Crystal record: RhAsSe (Pca21)

This crystal was modelled from RhAsS (Pca21) by replacing S by Se.

How was it computed?
The DFT code relaxed the cell in r2SCAN, with the DFT code's soft PAW datasets, plane waves to 500 eV, Gaussian smearing of 0.02 eV. That geometry also served for the hybrid HSE06. A copy was also relaxed with PBEsol.

Computing times, on virtual CPUs of a shared AMD EPYC server
Method | k-points | One run
r2SCAN | 5×5×5 | 2.5 min on 1 CPU
PBEsol | 5×5×5 | 92 s on 1 CPU
HSE06 | 3×3×3 | 82 s on 2 CPUs
DD-RSH-CAM+SOC | 3×3×3 | 7 min on 6 CPUs
One run is the wall time to compute the 12-atom cell from scratch, at fixed geometry with those k-points, plus any analysis of its bands, orbitals and charges, which differs between methods. One run of DD-RSH-CAM+SOC leaves out the run for its permittivity.

For the thermal conductivity, force constants were fitted to randomly displaced supercells, with k-meshes of their own, for the phonons' Boltzmann equation with three-phonon, four-phonon and isotope scattering. The crystal is perfect, ordered and at its 0 K volume, and conduction and scattering by electrons are left out. With r2SCAN or PBEsol, half of about 90 measured crystals came within a fifth and nine in ten within a factor of 2, not counting the softest and most anharmonic, for which no value is given. A learned potential lacks long-range dipole forces, and is typically 10 to 25% from DFT.

Where are the atoms?
The crystal is orthorhombic, Pca21 (No. 29), with a = 5.966 Å, b = 5.990 Å, c = 5.956 Å. Its sites are Se 4a (0.117, 0.136, 0.384); As 4a (0.118, 0.627, 0.119); Rh 4a (0.007, 0.743, 0.498).

What does the calculation predict?
Property | r2SCAN | HSE06 | PBEsol
Band gap (eV) | 1.03 | 1.44 | 0.86
Formation energy (eV/atom) | −0.677 | n/a | −0.629
Volume per atom (Å³) | 17.74 | n/a | 17.30
Mean lattice thermal conductivity at 300 K (W/(m K)) | 23.3 | n/a | 26.1
Mean static permittivity | n/a | n/a | 25.7
Bulk modulus (GPa) | n/a | n/a | 151

In r2SCAN the gap is indirect; the conduction edge is mainly Rh d.

What is known of its stability?
At 0 K, r2SCAN finds no imaginary vibration at the zone centre.